Relaxed structures: ZrNbSiGe

Biaxial strain was applied to ZrNbSiGe in the (100) plane. Positive strain is tensile. Indices refer to the conventional cell of the ordered crystal (Pmmm). The atoms and the rest of the lattice relaxed, so that the only stress is the imposed one.

ZrNbSiGe (Pmmm), -1% biaxial strain in the (100) plane, relaxed in r2SCAN (VASP):
{"group": "Pmmm", "cell": {"a": 3.785, "b": 3.796, "c": 4.805}, "sites": [["Ge", "1f", 0.5, 0.5, 0], ["Nb", "1g", 0, 0.5, 0.5], ["Si", "1d", 0.5, 0, 0.5], ["Zr", "1a", 0, 0, 0]]}

ZrNbSiGe (Pmmm), -1% biaxial strain in the (100) plane, relaxed in PBEsol (GPAW):
{"group": "Pmmm", "cell": {"a": 3.768, "b": 3.783, "c": 4.714}, "sites": [["Ge", "1h", 0.5, 0.5, 0.5], ["Nb", "1b", 0.5, 0, 0], ["Si", "1e", 0, 0.5, 0], ["Zr", "1c", 0, 0, 0.5]]}

ZrNbSiGe (Pmmm), -0.5% biaxial strain in the (100) plane, relaxed in r2SCAN (VASP):
{"group": "Pmmm", "cell": {"a": 3.779, "b": 3.805, "c": 4.829}, "sites": [["Ge", "1h", 0.5, 0.5, 0.5], ["Nb", "1b", 0.5, 0, 0], ["Si", "1e", 0, 0.5, 0], ["Zr", "1c", 0, 0, 0.5]]}

ZrNbSiGe (Pmmm), -0.5% biaxial strain in the (100) plane, relaxed in PBEsol (GPAW):
{"group": "Pmmm", "cell": {"a": 3.75, "b": 3.802, "c": 4.738}, "sites": [["Ge", "1h", 0.5, 0.5, 0.5], ["Nb", "1b", 0.5, 0, 0], ["Si", "1e", 0, 0.5, 0], ["Zr", "1c", 0, 0, 0.5]]}

ZrNbSiGe (Pmmm), +0.5% biaxial strain in the (100) plane, relaxed in r2SCAN (VASP):
{"group": "Pmmm", "cell": {"a": 3.748, "b": 3.843, "c": 4.878}, "sites": [["Ge", "1h", 0.5, 0.5, 0.5], ["Nb", "1b", 0.5, 0, 0], ["Si", "1e", 0, 0.5, 0], ["Zr", "1c", 0, 0, 0.5]]}

ZrNbSiGe (Pmmm), +0.5% biaxial strain in the (100) plane, relaxed in PBEsol (GPAW):
{"group": "Pmmm", "cell": {"a": 3.713, "b": 3.84, "c": 4.786}, "sites": [["Ge", "1h", 0.5, 0.5, 0.5], ["Nb", "1b", 0.5, 0, 0], ["Si", "1e", 0, 0.5, 0], ["Zr", "1c", 0, 0, 0.5]]}

ZrNbSiGe (Pmmm), +1% biaxial strain in the (100) plane, relaxed in r2SCAN (VASP):
{"group": "Pmmm", "cell": {"a": 3.733, "b": 3.862, "c": 4.902}, "sites": [["Ge", "1h", 0.5, 0.5, 0.5], ["Nb", "1b", 0.5, 0, 0], ["Si", "1e", 0, 0.5, 0], ["Zr", "1c", 0, 0, 0.5]]}

ZrNbSiGe (Pmmm), +1% biaxial strain in the (100) plane, relaxed in PBEsol (GPAW):
{"group": "Pmmm", "cell": {"a": 3.695, "b": 3.859, "c": 4.809}, "sites": [["Ge", "1h", 0.5, 0.5, 0.5], ["Nb", "1b", 0.5, 0, 0], ["Si", "1e", 0, 0.5, 0], ["Zr", "1c", 0, 0, 0.5]]}

ZrNbSiGe (Pmmm), +1% biaxial strain in the (100) plane, other dimensions held, relaxed in r2SCAN (VASP):
{"group": "Pmmm", "cell": {"a": 3.763, "b": 3.862, "c": 4.902}, "sites": [["Ge", "1h", 0.5, 0.5, 0.5], ["Nb", "1b", 0.5, 0, 0], ["Si", "1e", 0, 0.5, 0], ["Zr", "1c", 0, 0, 0.5]]}

ZrNbSiGe (Pmmm), +1% biaxial strain in the (100) plane, other dimensions held, relaxed in PBEsol (GPAW):
{"group": "Pmmm", "cell": {"a": 3.731, "b": 3.859, "c": 4.809}, "sites": [["Ge", "1h", 0.5, 0.5, 0.5], ["Nb", "1b", 0.5, 0, 0], ["Si", "1e", 0, 0.5, 0], ["Zr", "1c", 0, 0, 0.5]]}
